Relaxed structures: AlB2N2P

In AlB2N2P, every P atom was replaced by As or Sb. Each began in the structure of AlB2N2P, and the atoms and the lattice relaxed within its symmetry.

AlB2N2As (Cm), held on the lattice of AlB2N2P, relaxed in rVV10:
{"group": "Cm", "cell": {"a": 5.216, "b": 7.251, "c": 4.951, "beta": 118.3}, "sites": [["Al", "2a", 0.0002, 0, 0.9117], ["As", "2a", 0.4997, 0.5, 0.3661], ["B", "2a", 0.1095, 0.5, 0.3385], ["B", "2a", 0.39, 0, 0.7277], ["N", "2a", 0.113, 0.5, 0.6352], ["N", "2a", 0.3874, 0, 0.0209]]}
